Computed properties of HfTiZn4 (Pmmm)

HfTiZn4 was modelled from ZrTiZn4 (Pmmm) by replacing Zr by Hf.

How was it computed?
r2SCAN: meta-GGA DFT, gave the structure
HSE06: hybrid DFT, relaxed for itself

Computing times, on virtual CPUs of a shared AMD EPYC server
Method | k-points | One run
r2SCAN | 13×9×5 | 47 s on 1 CPU
HSE06 | 11×7×4 | 57 s on 4 CPUs
HSE03 | 11×7×4 | 55 s on 4 CPUs
One run is the wall time to compute the 6-atom cell from scratch, at fixed geometry with those k-points, plus any analysis of its bands, orbitals and charges, which differs between methods.

The plasma energy is the unscreened one, from the bands' slopes on the Fermi surface, which was sampled on a fine grid of its own, and not on the k-mesh. It is not the plasmon's energy, which is shifted by transitions between bands. Among metals that have been measured, Drude fits to optical data mostly come within 10% of such values for simple and noble metals. They are up to about 40% lower for transition metals and their compounds, and lower still for strongly correlated ones. The mean over directions is a root mean square. Spin-orbit coupling can matter with Hf: in tests on metals with 5d elements, it lowered the plasma energy by 5% typically and 17% at most. The product ρλ of resistivity and mean free path follows from the Fermi surface alone, which was sampled on a fine grid of its own, and not on the k-mesh. It assumes one mean free path λ for all electrons, and gives neither ρ nor λ by itself. The smaller it is, the less resistivity a thin film's or wire's surfaces add. As a guide to real films it is rough: among metals that have been measured, fits to resistivity against thickness match it for some, and are larger for most, at times tenfold. The mean over directions is a harmonic one. Spin-orbit coupling can matter with Hf: in tests on W and Pt, it raised ρλ by 10 to 25%. HSE06 tends to make a metal's bands too wide and its moments too large, so a GGA is often nearer to measurement.

What does the calculation predict?
Property | r2SCAN | HSE06
Formation energy (eV/atom) | −0.236 | −0.177
Volume per atom (Å³) | 15.75 | 16.14
Drude plasma energy (mean over directions), in eV | 4.19 | n/a
Resistivity times mean free path, ρλ (mean over directions), in 10⁻¹⁶ Ω m² | 11.2 | n/a

It has no band gap in r2SCAN, and the states at the Fermi level are mainly Ti d and Hf d. It has none in HSE06 or HSE03 either.

What is known of its stability?
At 0 K, the machine-learned potential SevenNet-l3i5 finds no imaginary vibration in a supercell of 48 atoms.

Where are the atoms?
The crystal is orthorhombic (Pmmm). Its primitive cell in POSCAR format:
HfTiZn4
1.0
3.0157 0 0
0 4.2524 0
0 0 7.3695
Ti Zn Hf
1 4 1
Direct
0 0.5 0.5
0.5 0 0.3377
0.5 0 0.6623
0.5 0.5 0.172
0.5 0.5 0.828
0 0 0